Monoclinic MgCd2Hg2S2Te3 from first principles

This crystal was built from Cd3Hg2S2Te3 (Cm; itself made from CdTe by substitution) by replacing 33.3% of the Cd by Mg in an ordered pattern.

How was it computed?
LDA: plane-wave DFT, gave the structure
HSE03: hybrid DFT, at the LDA geometry
SevenNet-0: machine-learned potential, relaxed for itself

Computing times, on virtual CPUs of a shared Intel Xeon (Granite Rapids) server
Method | k-points | One run
LDA | 6×6×4 | 4.1 min on 2 CPUs
r2SCAN | 6×6×4 | 5 min on 1 CPU
HSE03 | 3×3×3 | 7.4 min on 2 CPUs
SevenNet-0 | n/a | under 1 s on 1 CPU
One run is the wall time to compute the 10-atom cell from scratch, at fixed geometry with those k-points, plus any analysis of its bands, orbitals and charges, which differs between methods.

Spin-orbit coupling is left out of the properties listed below, though the crystal holds Hg and Te. The formation energy's elemental references include the S8 molecule.

Where are the atoms?
Monoclinic, Cm (No. 8), with a = 22.607 Å, b = 4.352 Å, c = 6.053 Å, β = 105.2°
S 2a (0.4914, 0, 0.250), 2a (0.9058, 0, 0.645)
Mg 2a (0.4114, 0, 0.455)
Cd 2a (0.2016, 0, 0.171), 2a (0.5889, 0, 0.563)
Te 2a (0.3122, 0, 0.068), 2a (0.6992, 0, 0.446), 2a (0.0913, 0, 0.843)
Hg 2a (0.9899, 0, 0.024), 2a (0.8084, 0, 0.785)

Mg has 3 S at 2.45 to 2.48 and 1 Te at 2.79 Å.

What is known of its stability?
At 0 K, SevenNet-0 finds no imaginary vibration in a supercell of 20 atoms. Its LDA energy of mixing from Cd3Hg2S2Te3 and Mg3Hg2S2Te3 in the Cm structure is −25 meV/atom.

What does the calculation predict?
Method | Band gap (eV) | Formation energy (eV/atom) | Volume per atom (Å³) | Bulk modulus (GPa)
LDA | 0.00 | −0.478 | 28.73 | n/a
HSE03 | 0.78 | n/a | n/a | n/a
SevenNet-0 | n/a | −0.483 | 31.57 | 36

It has no band gap in LDA.